Relaxed structures: U2N2S

One point defect at a time was put into U2N2S: N vacancy; U vacancy; N interstitial. The perfect cell has 30 atoms. In each cell the atoms and the lattice relaxed.

U2N2S (P-3m1), spin-polarized, relaxed in PBEsol:
{"group": "P-3m1", "cell": {"a": 3.741, "c": 6.375}, "sites": [["N", "2d", "1/3", "2/3", 0.6275], ["S", "1a", 0, 0, 0], ["U", "2d", "1/3", "2/3", 0.2783]]}

A neutral N vacancy in U2N2S (P-3m1), 30-atom cell, spin-polarized, relaxed in PBEsol:
{"group": "P31m", "cell": {"a": 6.462, "c": 12.764}, "sites": [["N", "1a", 0, 0, 0.8126], ["N", "2b", "1/3", "2/3", 0.3139], ["N", "2b", "1/3", "2/3", 0.8128], ["N", "3c", 0, 0.3178, 0.1912], ["N", "3c", 0, 0.3333, 0.686], ["S", "3c", 0, 0.6611, 0.9992], ["S", "3c", 0, 0.6671, 0.4999], ["U", "1a", 0, 0, 0.1255], ["U", "1a", 0, 0, 0.6373], ["U", "2b", "1/3", "2/3", 0.1403], ["U", "2b", "1/3", "2/3", 0.6387], ["U", "3c", 0, 0.3328, 0.8603], ["U", "3c", 0, 0.3407, 0.3632]]}

A neutral U vacancy in U2N2S (P-3m1), 30-atom cell, spin-polarized, relaxed in PBEsol:
{"group": "P31m", "cell": {"a": 6.485, "c": 12.797}, "sites": [["N", "1a", 0, 0, 0.1684], ["N", "1a", 0, 0, 0.6865], ["N", "2b", "1/3", "2/3", 0.1821], ["N", "2b", "1/3", "2/3", 0.6871], ["N", "3c", 0, 0.6263, 0.3104], ["N", "3c", 0, 0.6673, 0.816], ["S", "3c", 0, 0.336, 0.0005], ["S", "3c", 0, 0.3364, 0.5029], ["U", "1a", 0, 0, 0.862], ["U", "2b", "1/3", "2/3", 0.3606], ["U", "2b", "1/3", "2/3", 0.8614], ["U", "3c", 0, 0.6678, 0.6403], ["U", "3c", 0, 0.6697, 0.1431]]}

A neutral N interstitial in U2N2S (P-3m1), 30-atom cell, spin-polarized, relaxed in PBEsol:
{"group": "P-31m", "cell": {"a": 6.515, "c": 12.839}, "sites": [["N", "1a", 0, 0, 0], ["N", "6k", 0, 0.3336, 0.5645], ["N", "6k", 0, 0.3613, 0.0712], ["S", "2e", 0, 0, 0.2546], ["S", "4h", "1/3", "2/3", 0.2511], ["U", "6k", 0, 0.3153, 0.8945], ["U", "6k", 0, 0.3335, 0.3903]]}

A neutral N interstitial in U2N2S (P-3m1), 30-atom cell, spin-polarized, relaxed in r2SCAN:
{"group": "P-31m", "cell": {"a": 6.648, "c": 13.351}, "sites": [["N", "1a", 0, 0, 0], ["N", "6k", 0, 0.332, 0.5655], ["N", "6k", 0, 0.363, 0.0697], ["S", "2e", 0, 0, 0.2534], ["S", "4h", "1/3", "2/3", 0.2501], ["U", "6k", 0, 0.3112, 0.8992], ["U", "6k", 0, 0.335, 0.3933]]}
